InSO3H (P-1)

InSO3H was derived from InSeO3F (P-1) by replacing F by H, then replacing Se by S.

How was it computed?
We optimised the atoms and lattice with plane-wave r2SCAN in VASP, keeping the symmetry. We then ran the hybrid HSE06 (VASP) on the result. For comparison we relaxed it with PBEsol (GPAW).

Computing times, on virtual CPUs of a shared Intel Xeon server
Method | k-points | One run
r2SCAN (VASP) | 7×4×4 | not given
PBEsol (GPAW) | 7×4×4 | 2.7 min on 6 CPUs
MS2 (GPAW) | 7×4×4 | 9.4 min on 8 CPUs
HSE06 (VASP) | 4×2×2 | not given
DD-r2SCANH (VASP) | 4×2×2 | not given
One run is the wall time to compute the 12-atom cell from scratch, at fixed geometry with those k-points, plus any analysis of its bands, orbitals and charges, which differs between methods. One run of DD-r2SCANH (VASP) leaves out the run for its permittivity.

The formation energy's elemental references include the S8 molecule. Optical values are for the mean permittivity over polarisations, from direct transitions, broadened by 0.1 eV or more, and lack excitons, local fields and phonons. They have a k-mesh of their own (10×6×6), which can leave them a few per cent off. For HSE06 they come from the transitions of r2SCAN, all moved by the difference between the direct gaps, which can jump by a few tenths of an eV where that gap changes its k-point or its bands. The onset of absorption is not the band gap. In tests on known crystals, it was typically 23% too low in PBEsol and 8% too low in r2SCAN, but 9% too high with the hybrid HSE06.

Where are the atoms?
The crystal is triclinic (P-1). Its primitive cell in POSCAR format:
InSO3H
1.0
3.7671 0.2335 -0.0862
-0.3043 6.4368 -0.1826
-0.9305 -0.9336 6.2981
O H S In
6 2 2 2
Direct
0.0258 0.8404 0.1143
0.9742 0.1596 0.8857
0.1057 0.5248 0.2833
0.8943 0.4752 0.7167
0.242 0.1797 0.5794
0.758 0.8203 0.4206
0.4486 0.8131 0.7701
0.5514 0.1869 0.2299
0.1827 0.3204 0.7841
0.8173 0.6796 0.2159
0.0425 0.1843 0.2476
0.9575 0.8157 0.7524

What does the calculation predict?
Property | Method and value
Band gap (eV) | r2SCAN gives 2.27, HSE06 gives 3.16, PBEsol gives 1.85
Formation energy (eV/atom) | r2SCAN gives −1.084, PBEsol gives −0.987
Volume per atom (Å³) | r2SCAN gives 12.67, PBEsol gives 12.71
Onset of strong absorption (10 per μm), in eV | r2SCAN gives 4.14, HSE06 gives 4.91, PBEsol gives 3.50

In r2SCAN the gap is indirect; the valence edge is mainly O p and S p. The hybrid DD-r2SCANH in the program VASP disagrees on the band gap, giving 4.18 eV. The machine-learned potential MACE-MPA-0 has no result, as it relaxes the parent to another structure.